Relaxed structures: Zr2Co2Au

Films of Zr2Co2Au were cut with (100) or (101) faces. Each has the bulk's composition, and bare surfaces. Indices refer to the conventional cell of the ordered crystal (P4/mbm). The in-plane lattice was held at the bulk's, and all atoms relaxed.

The (100) surface of Zr2Co2Au (P4/mbm), 10.4 Å film, relaxed in r2SCAN:
15
Lattice="7.0067 0 0 0 3.2503 0 0 0 22.26" pbc="T T F"
Zr 5.939 0 6.655
Co 0.963 1.625 6.782
Au 3.523 1.625 7.635
Co 6.15 1.625 8.522
Zr 1.252 0 8.804
Zr 4.67 0 9.912
Co 2.568 1.625 10.311
Au 0 1.625 11.13
Co 4.439 1.625 11.949
Zr 2.337 0 12.348
Zr 5.755 0 13.456
Co 0.857 1.625 13.738
Au 3.484 1.625 14.625
Co 6.044 1.625 15.478
Zr 1.068 0 15.605

The (100) surface of Zr2Co2Au (P4/mbm), 10.4 Å film, relaxed in PBEsol:
15
Lattice="6.8868 0 0 0 3.2931 0 0 0 22.26" pbc="T T F"
Zr 5.845 0 6.71
Co 0.952 1.647 6.855
Au 3.477 1.647 7.687
Co 6.048 1.647 8.553
Zr 1.245 0 8.85
Zr 4.619 0 9.931
Co 2.542 1.647 10.316
Au 0 1.647 11.13
Co 4.345 1.647 11.944
Zr 2.268 0 12.329
Zr 5.642 0 13.41
Co 0.839 1.647 13.707
Au 3.41 1.647 14.573
Co 5.935 1.647 15.405
Zr 1.042 0 15.55

The (101) surface of Zr2Co2Au (P4/mbm), 10.3 Å film, relaxed in r2SCAN:
35
Lattice="7.0067 0 0 0 7.7242 0 0 0 22.8543" pbc="T T F"
Zr 5.911 1.928 6.689
Co 2.541 6.443 6.927
Au 6.988 6.977 7.159
Co 4.34 0.188 7.417
Zr 1.191 4.256 7.56
Co 1.011 1.685 7.892
Zr 4.68 5.297 8.036
Au 3.534 2.494 8.402
Co 6.141 3.243 8.75
Zr 2.3 7.404 9.083
Zr 5.802 0.631 9.462
Co 2.576 4.795 9.504
Au 0 5.586 9.989
Zr 1.2 2.791 10.388
Co 4.407 6.394 10.388
Zr 4.686 3.851 10.881
Co 0.884 0.177 11.123
Au 3.503 1.049 11.427
Co 6.123 1.921 11.731
Zr 2.32 5.972 11.973
Co 2.6 3.429 12.467
Zr 5.807 7.031 12.466
Au 0 4.237 12.865
Zr 1.205 1.467 13.392
Co 4.43 5.028 13.35
Zr 4.706 2.419 13.771
Co 0.866 6.58 14.104
Au 3.473 7.329 14.452
Zr 2.327 4.526 14.818
Co 5.996 0.413 14.963
Zr 5.816 5.566 15.295
Co 2.666 1.91 15.437
Au 0.018 2.846 15.695
Co 4.466 3.379 15.927
Zr 1.095 0.17 16.166

The (101) surface of Zr2Co2Au (P4/mbm), 10.3 Å film, relaxed in PBEsol:
35
Lattice="6.8868 0 0 0 7.6336 0 0 0 22.8543" pbc="T T F"
Zr 5.801 1.941 6.681
Co 2.482 6.384 6.905
Au 6.842 6.908 7.158
Co 4.257 0.207 7.394
Zr 1.184 4.236 7.551
Co 1.007 1.664 7.872
Zr 4.599 5.244 8.024
Au 3.476 2.482 8.412
Co 6.047 3.218 8.754
Zr 2.244 7.338 9.074
Zr 5.696 0.639 9.449
Co 2.538 4.749 9.511
Au 6.885 5.527 9.986
Zr 1.187 2.766 10.389
Co 4.327 6.333 10.382
Zr 4.613 3.803 10.882
Co 0.866 0.181 11.125
Au 3.443 1.037 11.427
Co 6.021 1.893 11.729
Zr 2.274 5.905 11.972
Co 2.56 3.375 12.473
Zr 5.7 6.941 12.466
Au 0.002 4.18 12.868
Co 4.349 4.959 13.343
Zr 1.19 1.435 13.406
Zr 4.643 2.37 13.78
Co 0.84 6.49 14.1
Au 3.411 7.225 14.443
Zr 2.288 4.463 14.83
Co 5.88 0.41 14.982
Zr 5.703 5.471 15.303
Co 2.63 1.867 15.461
Au 0.044 2.799 15.696
Co 4.405 3.323 15.949
Zr 1.086 0.133 16.173
